Computed properties of Cs4Pb4BrCl11 (Pm)

Cs4Pb4BrCl11 was modelled from CsPbBr3 (Pnma) by replacing 91.7% of the Br by Cl in an ordered pattern.

How was it computed?
PBEsol: plane-wave DFT (GPAW), gave the structure
r2SCAN0: hybrid DFT (VASP), at the PBEsol geometry

Computing times, on virtual CPUs of a shared server
Method | k-points | One run
PBEsol (GPAW) | 2×5×1 | 3.9 min on 4 CPUs
MS2 (VASP) | 2×5×1 | not given
r2SCAN0 (VASP) | 1×3×1 | not given
One run is the wall time to compute the 20-atom cell from scratch, at fixed geometry with those k-points, plus any analysis of its bands, orbitals and charges, which differs between methods.

The r2SCAN0 k-mesh misses a band edge, which was reached by a step of 0.09 eV along the PBEsol bands. Spin-orbit coupling is left out of the properties listed below, though the crystal holds Pb. The formation energy's elemental references include the Br2 molecule.

Where are the atoms?
The crystal is monoclinic (Pm). Its primitive cell in extended XYZ format, in Å:
20
Lattice="9.1898 0 0.0108 0 4.4258 0 0.0186 0 16.0805" pbc="T T T"
Cl 4.908 1.106 9.888
Cl 1.831 3.319 11.435
Cl 6.093 1.106 0.026
Cl 7.663 3.319 8.052
Cl 8.966 3.319 1.792
Cl 2.803 1.106 3.354
Cl 6.396 3.319 12.727
Cl 0.23 1.106 14.289
Cl 4.364 3.319 6.25
Cl 3.108 3.319 16.066
Cl 7.382 1.106 4.661
Br 1.469 1.106 8.008
Cs 8.356 1.106 10.866
Cs 3.768 1.106 13.317
Cs 5.432 3.319 2.786
Cs 0.827 3.319 5.179
Pb 7.666 3.319 15.108
Pb 1.531 1.106 0.972
Pb 6.121 1.106 7.052
Pb 3.171 3.319 9.085

What does the calculation predict?
Property | Method and value
Band gap (eV) | PBEsol gives 3.06, r2SCAN0 gives 5.08
Formation energy (eV/atom) | PBEsol gives −1.554
Volume per atom (Å³) | PBEsol gives 32.70

In PBEsol the gap is indirect; the valence edge is mainly Cl p and Pb s; the conduction edge is mainly Pb p.

What has been measured?
The measured band gap is 2.861 eV (Mastej et al., 2025; on samples of about this composition whose sites are disordered), while r2SCAN0 gives 5.08 eV.

What is known of its stability?
At 0 K, the machine-learned potential PET-OMAD-S+D3(BJ) finds no imaginary vibration in a supercell of 40 atoms.